Relaxed structures: SiO2

In SiO2, one Si atom in 12 (site 1 of 3) was replaced by P, Fe or As. All runs used one cell of 36 atoms, in which the atoms and the lattice relaxed.

P substituting for Si (site 1 of 3) in SiO2 (C2/m), 1 in 12, spin-polarized, relaxed in HSE06:
36
Lattice="-2.2702 0.0739 8.5048 5.2853 -7.5594 0.0146 5.0735 7.4133 0.0855" pbc="T T T"
O 5.104 -3.44 0.198
O 4.977 3.25 0.179
Si 6.416 -3.867 1.025
Si 6.35 3.487 0.967
O 6.248 -5.327 1.707
O 6.29 4.861 1.811
O 6.53 2.225 1.948
O 3.989 -5.67 2.225
O 6.68 -2.743 2.15
O 0.734 -0.039 2.16
O 7.247 -0.21 2.573
O 3.879 5.545 2.575
P 5.431 -6.211 2.761
Si 7.543 1.351 2.818
Si 5.452 5.848 2.751
Si 7.618 -1.733 2.967
O 0.893 2.01 4.028
O 0.838 -1.785 4.192
O 7.347 1.751 4.362
O 7.383 -1.946 4.548
Si 0.565 1.678 5.609
Si 0.589 -1.405 5.742
Si 2.735 -5.88 5.805
O 4.308 -5.562 5.945
O 0.938 0.154 5.96
Si 2.545 6.022 6.03
O 4.122 5.727 6.219
O 7.514 0.015 6.328
O 1.483 2.645 6.492
O 1.559 -2.285 6.67
O 1.911 -4.896 6.753
O 1.705 5.179 7.104
Si 1.648 -3.577 7.637
Si 1.493 3.701 7.71
O 5.395 -3.896 8.529
O 5.314 3.65 8.461

P substituting for Si (site 1 of 3) in SiO2 (C2/m), 1 in 12, spin-polarized, relaxed in PBEsol:
36
Lattice="-2.2786 0.0728 8.5239 5.2983 -7.5748 0.0141 5.0862 7.4286 0.083" pbc="T T T"
O 5.069 -3.441 0.233
O 4.942 3.264 0.223
Si 6.415 -3.865 1.021
Si 6.35 3.496 0.968
O 6.284 -5.339 1.703
O 6.333 4.885 1.806
O 6.537 2.23 1.954
O 6.691 -2.739 2.15
O 0.723 -0.038 2.137
O 4.005 -5.63 2.243
O 7.298 -0.207 2.534
O 3.898 5.514 2.592
P 5.455 -6.215 2.765
Si 7.57 1.36 2.824
Si 5.473 5.859 2.756
Si 7.646 -1.732 2.967
O 0.949 1.992 4.04
O 0.882 -1.775 4.198
O 7.333 1.734 4.378
O 7.37 -1.929 4.551
Si 0.57 1.68 5.625
Si 2.757 -5.892 5.819
Si 0.588 -1.422 5.755
O 4.326 -5.507 5.932
O 0.897 0.147 6.017
Si 2.561 6.024 6.037
O 4.134 5.659 6.211
O 7.598 0.012 6.373
O 1.512 2.638 6.511
O 1.578 -2.295 6.684
O 1.912 -4.926 6.782
O 1.696 5.198 7.116
Si 1.631 -3.596 7.655
Si 1.479 3.713 7.725
O 5.28 3.641 8.436
O 5.361 -3.894 8.503

P substituting for Si (site 1 of 3) in SiO2 (C2/m), 1 in 12, spin-polarized, relaxed in r2SCAN:
36
Lattice="-2.2742 0.0733 8.4894 5.299 -7.5498 0.0162 5.0793 7.3987 0.0841" pbc="T T T"
O 5.097 -3.432 0.213
O 4.966 3.251 0.194
Si 6.421 -3.863 1.021
Si 6.354 3.472 0.962
O 6.265 -5.332 1.687
O 6.316 4.842 1.815
O 6.536 2.2 1.931
O 3.998 -5.654 2.204
O 6.689 -2.75 2.156
O 0.725 -0.05 2.151
O 3.885 5.504 2.549
O 7.279 -0.222 2.577
P 5.441 -6.205 2.748
Si 5.455 5.821 2.744
Si 7.563 1.345 2.808
Si 7.644 -1.748 2.964
O 0.901 2.01 4.016
O 0.821 -1.787 4.192
O 7.369 1.76 4.349
O 7.422 -1.966 4.547
Si 0.567 1.687 5.598
Si 0.586 -1.404 5.744
Si 2.756 -5.86 5.791
O 4.326 -5.52 5.936
O 0.921 0.159 5.955
Si 2.56 6.008 6.027
O 4.132 5.694 6.24
O 7.558 0.015 6.307
O 1.494 2.651 6.476
O 1.919 -4.892 6.746
O 1.572 -2.277 6.663
O 1.699 5.187 7.103
Si 1.646 -3.573 7.627
Si 1.486 3.704 7.699
O 5.306 3.633 8.428
O 5.389 -3.887 8.499

Fe substituting for Si (site 1 of 3) in SiO2 (C2/m), 1 in 12, spin-polarized, relaxed in HSE06:
36
Lattice="-2.4453 0.0008 8.7194 5.183 -7.5888 -0.0555 5.1556 7.5714 -0.062" pbc="T T T"
O 5 -3.371 -0.023
O 4.993 3.54 0.109
Si 6.412 -3.508 0.72
Si 6.386 3.721 0.889
O 6.428 -4.87 1.601
O 6.634 -2.203 1.644
O 1.235 -2.42 1.694
O 6.527 2.554 2
O 0.639 0.061 2.242
O 7.473 0.16 2.47
O 3.957 5.728 2.464
O 3.888 -5.254 2.721
Si 0.376 -1.472 2.67
Si 7.602 -1.435 2.667
Fe 5.548 -5.857 2.76
Si 7.551 1.71 2.91
O 7.147 -1.843 4.164
O 0.825 -1.734 4.202
O 0.753 1.657 4.498
O 7.157 1.835 4.475
Si 0.411 -1.671 5.756
Si 2.406 5.919 5.762
O 3.988 5.654 5.874
Si 7.571 1.382 5.973
Si 0.383 1.319 6.051
O 4.004 -5.981 6.241
O 7.218 -0.177 6.203
O 0.763 -0.212 6.359
O 1.219 -2.794 6.554
O 1.651 4.853 6.679
O 1.292 2.263 6.963
O 1.629 -5.312 7.125
Si 1.381 3.675 7.738
Si 1.345 -3.852 7.758
O 5.157 -3.591 8.372
O 5.147 3.651 8.551

Fe substituting for Si (site 1 of 3) in SiO2 (C2/m), 1 in 12, spin-polarized, relaxed in PBEsol:
36
Lattice="-2.4514 0.0055 8.6953 5.1859 -7.6285 -0.0621 5.1262 7.5892 -0.0697" pbc="T T T"
O 4.914 -3.403 0.041
O 4.879 3.581 0.182
Si 6.377 -3.544 0.701
Si 6.326 3.728 0.886
O 6.441 -4.904 1.602
O 6.654 -2.212 1.582
O 1.284 -2.426 1.704
O 6.484 2.543 1.987
O 0.679 0.075 2.154
O 7.487 0.157 2.425
O 3.967 5.745 2.475
Si 7.604 -1.445 2.636
Fe 5.538 -5.914 2.723
O 3.903 -5.233 2.679
Si 0.42 -1.45 2.662
Si 7.545 1.712 2.882
O 7.094 -1.858 4.123
O 0.899 -1.653 4.2
O 0.693 1.531 4.476
O 7.157 1.833 4.457
Si 2.383 5.939 5.727
Si 0.432 -1.664 5.751
O 3.971 5.652 5.808
Si 7.553 1.369 5.965
Si 0.379 1.297 6.06
O 7.2 -0.197 6.187
O 4.012 -5.993 6.295
O 0.76 -0.23 6.444
O 1.237 -2.829 6.509
O 1.624 4.877 6.657
O 1.333 2.269 6.917
O 6.725 2.23 7.05
Si 1.299 -3.886 7.731
Si 1.328 3.686 7.703
O 5.05 -3.653 8.247
O 5.022 3.641 8.451

Fe substituting for Si (site 1 of 3) in SiO2 (C2/m), 1 in 12, spin-polarized, relaxed in r2SCAN:
36
Lattice="-2.4373 0.0319 8.6472 5.1402 -7.5787 -0.0894 5.111 7.5597 -0.0422" pbc="T T T"
O 4.863 -3.374 0.022
O 4.842 3.597 0.208
Si 6.328 -3.454 0.669
Si 6.287 3.754 0.896
O 6.603 -2.098 1.501
O 6.426 -4.764 1.625
O 1.269 -2.343 1.614
O 6.442 2.627 2.046
O 0.668 0.138 2.171
O 7.437 0.232 2.425
O 3.951 5.78 2.428
Si 0.415 -1.399 2.604
Si 7.55 -1.37 2.575
Fe 5.522 -5.795 2.733
O 3.865 -5.151 2.681
Si 7.498 1.771 2.91
O 7.057 -1.824 4.048
O 0.882 -1.669 4.129
O 0.733 1.607 4.516
O 7.126 1.851 4.483
Si 0.438 -1.682 5.677
Si 2.369 5.895 5.681
O 3.959 5.674 5.769
Si 7.502 1.338 5.972
O 7.102 -0.218 6.143
Si 0.402 1.258 6.071
O 3.979 -6.064 6.26
O 1.198 -2.876 6.422
O 0.82 -0.269 6.367
O 1.646 4.778 6.563
O 1.3 2.211 6.991
O 6.72 2.201 7.079
Si 1.278 -3.878 7.679
Si 1.316 3.671 7.678
O 4.998 -3.561 8.162
O 4.988 3.628 8.42

As substituting for Si (site 1 of 3) in SiO2 (C2/m), 1 in 12, spin-polarized, relaxed in HSE06:
36
Lattice="-2.3464 0.0509 8.6407 5.2642 -7.6535 -0.0176 5.0117 7.4805 0.0024" pbc="T T T"
O 4.959 -3.462 0.227
O 4.825 3.458 0.156
Si 6.386 -3.748 0.899
Si 6.235 3.526 0.917
O 6.387 -5.184 1.674
O 1.33 -2.565 1.726
O 6.736 -2.532 1.891
O 6.298 2.307 1.972
O 3.963 5.837 2.401
O 1.158 -0.092 2.474
O 7.348 -0.022 2.481
O 3.828 -5.258 2.635
As 5.438 -6.201 2.679
Si 0.541 -1.583 2.717
Si 7.676 -1.574 2.77
Si 7.373 1.543 2.89
O 0.826 1.973 4.226
O 0.747 -2.044 4.254
O 7.401 -1.9 4.323
O 6.994 1.695 4.457
Si 0.476 1.488 5.744
Si 0.504 -1.603 5.788
Si 7.568 1.369 5.932
Si 2.402 5.989 5.912
O 4.162 -5.951 5.96
O 0.905 -0.049 5.957
O 3.965 5.719 6.209
O 7.235 -0.164 6.313
O 1.398 -2.535 6.737
O 1.328 2.375 6.762
O 1.53 4.986 6.795
O 1.884 -5.128 6.999
Si 1.321 3.679 7.706
Si 1.49 -3.768 7.772
O 5.159 -3.824 8.401
O 5.084 3.48 8.49

As substituting for Si (site 1 of 3) in SiO2 (C2/m), 1 in 12, spin-polarized, relaxed in PBEsol:
36
Lattice="-2.3461 0.0509 8.6446 5.271 -7.67 -0.0155 5.0121 7.4924 0.0025" pbc="T T T"
O 4.785 3.504 0.2
O 4.92 -3.473 0.275
Si 6.372 -3.772 0.907
Si 6.228 3.535 0.918
O 6.42 -5.237 1.648
O 1.377 -2.575 1.748
O 6.729 -2.568 1.922
O 6.279 2.289 1.957
O 3.972 5.844 2.331
O 1.186 -0.105 2.511
O 7.334 -0.042 2.468
O 3.83 -5.274 2.579
As 5.46 -6.219 2.708
Si 0.542 -1.599 2.723
Si 7.698 -1.593 2.763
Si 7.375 1.531 2.871
O 0.868 2.048 4.24
O 0.687 -2.092 4.267
O 7.478 -1.917 4.332
O 7 1.706 4.446
Si 0.498 1.499 5.744
Si 0.504 -1.6 5.802
O 0.948 -0.045 5.916
Si 7.578 1.371 5.925
Si 2.416 6.01 5.931
O 4.18 -5.976 5.957
O 7.213 -0.161 6.32
O 3.976 5.76 6.299
O 1.429 -2.522 6.748
O 1.347 2.364 6.799
O 1.513 4.996 6.783
O 1.899 -5.131 7
Si 1.303 3.697 7.716
Si 1.484 -3.773 7.779
O 5.119 -3.817 8.373
O 5.048 3.477 8.453

As substituting for Si (site 1 of 3) in SiO2 (C2/m), 1 in 12, spin-polarized, relaxed in r2SCAN:
36
Lattice="-2.3402 0.0558 8.6126 5.2631 -7.6434 -0.0185 4.9979 7.4619 0.0066" pbc="T T T"
O 4.783 3.486 0.19
O 4.921 -3.456 0.26
Si 6.362 -3.752 0.9
Si 6.214 3.525 0.916
O 6.387 -5.203 1.651
O 1.366 -2.55 1.722
O 6.725 -2.547 1.902
O 6.273 2.302 1.968
O 3.963 5.834 2.322
O 1.177 -0.091 2.511
O 7.33 -0.028 2.467
O 3.824 -5.237 2.592
As 5.439 -6.191 2.693
Si 0.542 -1.583 2.702
Si 7.685 -1.577 2.745
Si 7.359 1.538 2.874
O 0.683 -2.08 4.238
O 0.841 2.028 4.225
O 7.471 -1.903 4.307
O 6.993 1.696 4.445
Si 0.492 1.486 5.729
Si 0.502 -1.606 5.772
O 4.173 -5.963 5.945
O 0.932 -0.054 5.889
Si 7.563 1.357 5.919
Si 2.409 5.977 5.906
O 7.208 -0.173 6.296
O 3.964 5.724 6.264
O 1.418 -2.531 6.708
O 1.512 4.96 6.748
O 1.336 2.347 6.778
O 1.904 -5.122 6.99
Si 1.301 3.676 7.689
Si 1.486 -3.762 7.75
O 5.121 -3.809 8.351
O 5.047 3.464 8.437
